Orthorhombic La2SeO5 from first principles

This crystal was built from Bi2SeO5 (Aem2) by replacing Bi by La.

How was it computed?
r2SCAN+D3(BJ): meta-GGA DFT (our DFT code), gave the structure
HSE06+D3(BJ): hybrid DFT (VASP), at the r2SCAN+D3(BJ) geometry
rVV10: plane-wave DFT (our DFT code), relaxed for itself

Computing times, on virtual CPUs of a shared AMD EPYC server
Method | k-points | One run
r2SCAN+D3(BJ) (our DFT code) | 2×4×4 | 3 min on 6 CPUs
rVV10 (our DFT code) | 2×4×4 | 3.7 min on 2 CPUs
r2SCAN+rVV10 (our DFT code) | 2×4×4 | 3.4 min on 2 CPUs
r2SCANh (our DFT code) | 1×2×2 | 2 min on 2 CPUs
HSE06+D3(BJ) (VASP) | 1×2×2 | not given
One run is the wall time to compute the 32-atom cell from scratch, at fixed geometry with those k-points, plus any analysis of its bands, orbitals and charges, which differs between methods.

Where are the atoms?
data_La2SeO5
_symmetry_space_group_name_H-M 'Aem2'
_symmetry_Int_Tables_number 39
_cell_length_a 11.168
_cell_length_b 16.603
_cell_length_c 5.7
_cell_angle_alpha 90
_cell_angle_beta 90
_cell_angle_gamma 90
loop_
_atom_site_label
_atom_site_fract_x
_atom_site_fract_y
_atom_site_fract_z
O1 0 0 0.2157
O2 0.2083 0.25 0.3556
O3 0.0064 0.1646 0.7158
O4 0.2584 0.0495 0.1146
O5 0.7099 0.1496 0.2618
O6 0.4374 0.1571 0.1266
Se1 0.6304 0.0874 0.4473
La1 0.1119 0.25 0.974
La2 0.3839 0.25 0.47
La3 0.1144 0.0847 0.4635

Se has 3 O at 1.69 to 1.72 Å.

What does the calculation predict?
Property | Method and value
Band gap (eV) | r2SCAN+D3(BJ) gives 3.88, HSE06+D3(BJ) gives 4.85, rVV10 gives 3.09
Formation energy (eV/atom) | r2SCAN+D3(BJ) gives −2.778, rVV10 gives −2.704
Volume per atom (Å³) | r2SCAN+D3(BJ) gives 16.51, rVV10 gives 16.99
Harmonic-mean electron mass (m_e) | rVV10 gives 2.503

In r2SCAN+D3(BJ) the gap is nearly direct; the valence edge is mainly O p; the conduction edge is mainly Se p and La d.